Relaxed structures: Ni4Zn3Ge

Films of Ni4Zn3Ge with (100) faces were cut to different thicknesses. Each has the bulk's composition, and bare surfaces. Indices refer to the conventional cell of the ordered crystal (I4/mmm). The in-plane lattice was held at the bulk's, and all atoms relaxed.

Ni4Zn3Ge (I4/mmm), relaxed in PBEsol:
{"group": "I4/mmm", "cell": {"a": 3.83, "c": 12.673}, "sites": [["Ge", "2b", 0, 0, 0.5], ["Ni", "8g", 0, 0.5, 0.1217], ["Zn", "2a", 0, 0, 0], ["Zn", "4e", 0, 0, 0.2478]]}

The (100) surface of Ni4Zn3Ge (I4/mmm), 3.8 Å film, relaxed in r2SCAN:
16
Lattice="12.7081 0 0 0 3.8393 0 0 0 14.9148" pbc="T T F"
Ge 0 1.92 6.147
Zn 6.354 1.92 6.252
Ni 1.338 0 6.536
Ni 11.37 0 6.536
Zn 3.314 1.92 6.538
Zn 9.394 1.92 6.538
Ni 4.916 0 6.825
Ni 7.792 0 6.825
Ni 1.438 1.92 8.09
Ni 11.27 1.92 8.09
Zn 3.04 0 8.377
Zn 9.668 0 8.377
Ni 5.016 1.92 8.379
Ni 7.692 1.92 8.379
Zn 0 0 8.663
Ge 6.354 0 8.768

The (100) surface of Ni4Zn3Ge (I4/mmm), 3.8 Å film, relaxed in PBEsol:
16
Lattice="12.673 0 0 0 3.8296 0 0 0 14.9148" pbc="T T F"
Ge 0 1.915 6.174
Zn 6.337 1.915 6.23
Zn 3.281 1.915 6.524
Zn 9.392 1.915 6.524
Ni 1.34 0 6.568
Ni 11.333 0 6.568
Ni 4.895 0 6.801
Ni 7.778 0 6.801
Ni 1.441 1.915 8.114
Ni 11.232 1.915 8.114
Ni 4.997 1.915 8.346
Ni 7.676 1.915 8.346
Zn 3.056 0 8.39
Zn 9.617 0 8.39
Zn 0 0 8.685
Ge 6.337 0 8.741

The (100) surface of Ni4Zn3Ge (I4/mmm), 5.7 Å film, relaxed in r2SCAN:
24
Lattice="12.7081 0 0 0 3.8393 0 0 0 16.8296" pbc="T T F"
Ge 0 1.92 6.28
Zn 6.354 1.92 6.34
Ni 1.395 0 6.515
Ni 11.313 0 6.515
Zn 3.138 1.92 6.503
Zn 9.57 1.92 6.503
Ni 4.754 0 6.739
Ni 7.954 0 6.739
Zn 0 0 8.415
Zn 2.988 0 8.415
Ge 6.354 0 8.415
Zn 9.72 0 8.415
Ni 1.434 1.92 8.415
Ni 4.781 1.92 8.415
Ni 7.927 1.92 8.415
Ni 11.274 1.92 8.415
Ni 4.754 0 10.091
Ni 7.954 0 10.091
Ni 1.395 0 10.315
Ni 11.313 0 10.315
Zn 3.138 1.92 10.326
Zn 9.57 1.92 10.326
Ge 0 1.92 10.55
Zn 6.354 1.92 10.49

The (100) surface of Ni4Zn3Ge (I4/mmm), 5.7 Å film, relaxed in PBEsol:
24
Lattice="12.673 0 0 0 3.8296 0 0 0 16.8296" pbc="T T F"
Ge 0 1.915 6.291
Zn 6.337 1.915 6.339
Ni 1.398 0 6.522
Ni 11.275 0 6.522
Zn 3.13 1.915 6.5
Zn 9.543 1.915 6.5
Ni 4.742 0 6.736
Ni 7.931 0 6.736
Zn 0 0 8.415
Zn 2.988 0 8.415
Ge 6.337 0 8.415
Zn 9.685 0 8.415
Ni 1.434 1.915 8.415
Ni 4.773 1.915 8.415
Ni 7.9 1.915 8.415
Ni 11.239 1.915 8.415
Ni 4.742 0 10.093
Ni 7.931 0 10.093
Ni 1.398 0 10.308
Ni 11.275 0 10.308
Zn 3.13 1.915 10.33
Zn 9.543 1.915 10.33
Ge 0 1.915 10.539
Zn 6.337 1.915 10.491

The (100) surface of Ni4Zn3Ge (I4/mmm), 7.7 Å film, relaxed in r2SCAN:
32
Lattice="12.7081 0 0 0 3.8393 0 0 0 18.7444" pbc="T T F"
Zn 6.354 1.92 6.24
Ge 0 1.92 6.414
Zn 3.039 1.92 6.478
Zn 9.669 1.92 6.478
Ni 4.691 0 6.609
Ni 8.017 0 6.609
Ni 1.357 0 6.657
Ni 11.351 0 6.657
Ge 6.354 0 8.243
Ni 4.761 1.92 8.291
Ni 7.948 1.92 8.291
Zn 3.066 0 8.425
Zn 9.642 0 8.425
Zn 0 0 8.602
Ni 1.483 1.92 8.565
Ni 11.225 1.92 8.565
Zn 6.354 1.92 10.142
Ni 4.871 0 10.179
Ni 7.838 0 10.179
Zn 3.288 1.92 10.319
Zn 9.42 1.92 10.319
Ni 1.594 0 10.453
Ni 11.115 0 10.453
Ge 0 1.92 10.502
Ni 1.663 1.92 12.135
Ni 4.997 1.92 12.088
Ni 7.711 1.92 12.088
Ni 11.045 1.92 12.135
Zn 3.315 0 12.266
Ge 6.354 0 12.331
Zn 9.393 0 12.266
Zn 0 0 12.505

The (100) surface of Ni4Zn3Ge (I4/mmm), 7.7 Å film, relaxed in PBEsol:
32
Lattice="12.673 0 0 0 3.8296 0 0 0 18.7444" pbc="T T F"
Zn 6.337 1.915 6.243
Ge 0 1.915 6.423
Zn 3.042 1.915 6.476
Zn 9.631 1.915 6.476
Ni 4.686 0 6.616
Ni 7.987 0 6.616
Ni 1.364 0 6.657
Ni 11.309 0 6.657
Ge 6.337 0 8.257
Ni 4.751 1.915 8.3
Ni 7.922 1.915 8.3
Zn 3.064 0 8.427
Zn 9.609 0 8.427
Zn 0 0 8.595
Ni 1.483 1.915 8.557
Ni 11.19 1.915 8.557
Zn 6.337 1.915 10.15
Ni 4.853 0 10.188
Ni 7.82 0 10.188
Zn 3.273 1.915 10.317
Zn 9.4 1.915 10.317
Ni 1.585 0 10.444
Ni 11.088 0 10.444
Ge 0 1.915 10.488
Ni 1.651 1.915 12.129
Ni 4.972 1.915 12.087
Ni 7.701 1.915 12.087
Ni 11.022 1.915 12.129
Zn 3.295 0 12.269
Ge 6.337 0 12.322
Zn 9.378 0 12.269
Zn 0 0 12.501

The (100) surface of Ni4Zn3Ge (I4/mmm), 9.6 Å film, relaxed in r2SCAN:
40
Lattice="12.7081 0 0 0 3.8393 0 0 0 20.6592" pbc="T T F"
Zn 6.354 1.92 6.226
Ge 0 1.92 6.305
Zn 3.191 1.92 6.474
Zn 9.517 1.92 6.474
Ni 1.395 0 6.562
Ni 11.313 0 6.562
Ni 4.845 0 6.668
Ni 7.863 0 6.668
Zn 3.11 0 8.374
Ge 6.354 0 8.43
Zn 9.598 0 8.374
Ni 1.517 1.92 8.414
Ni 4.813 1.92 8.427
Ni 7.895 1.92 8.427
Ni 11.191 1.92 8.414
Zn 0 0 8.465
Ni 1.586 0 10.33
Ni 4.775 0 10.33
Ni 7.933 0 10.33
Ni 11.122 0 10.33
Ge 0 1.92 10.33
Zn 3.197 1.92 10.33
Zn 6.354 1.92 10.33
Zn 9.511 1.92 10.33
Zn 0 0 12.194
Ge 6.354 0 12.229
Ni 1.517 1.92 12.245
Ni 4.813 1.92 12.232
Ni 7.895 1.92 12.232
Ni 11.191 1.92 12.245
Zn 3.11 0 12.285
Zn 9.598 0 12.285
Ni 4.845 0 13.991
Ni 7.863 0 13.991
Ni 1.395 0 14.097
Ni 11.313 0 14.097
Zn 3.191 1.92 14.185
Zn 9.517 1.92 14.185
Ge 0 1.92 14.354
Zn 6.354 1.92 14.433

The (100) surface of Ni4Zn3Ge (I4/mmm), 9.6 Å film, relaxed in PBEsol:
40
Lattice="12.673 0 0 0 3.8296 0 0 0 20.6592" pbc="T T F"
Zn 6.337 1.915 6.236
Ge 0 1.915 6.324
Zn 3.181 1.915 6.475
Zn 9.492 1.915 6.475
Ni 1.4 0 6.575
Ni 11.273 0 6.575
Ni 4.828 0 6.672
Ni 7.845 0 6.672
Zn 3.107 0 8.382
Ge 6.337 0 8.433
Zn 9.566 0 8.382
Ni 1.516 1.915 8.421
Ni 4.803 1.915 8.428
Ni 7.87 1.915 8.428
Ni 11.157 1.915 8.421
Zn 0 0 8.471
Ni 1.585 0 10.33
Ni 4.766 0 10.33
Ni 7.907 0 10.33
Ni 11.088 0 10.33
Ge 0 1.915 10.33
Zn 3.191 1.915 10.33
Zn 6.337 1.915 10.33
Zn 9.482 1.915 10.33
Zn 0 0 12.188
Ge 6.337 0 12.226
Ni 1.516 1.915 12.238
Ni 4.803 1.915 12.232
Ni 7.87 1.915 12.232
Ni 11.157 1.915 12.238
Zn 3.107 0 12.277
Zn 9.566 0 12.277
Ni 4.828 0 13.987
Ni 7.845 0 13.987
Ni 1.4 0 14.085
Ni 11.273 0 14.085
Zn 3.181 1.915 14.184
Zn 9.492 1.915 14.184
Ge 0 1.915 14.335
Zn 6.337 1.915 14.423
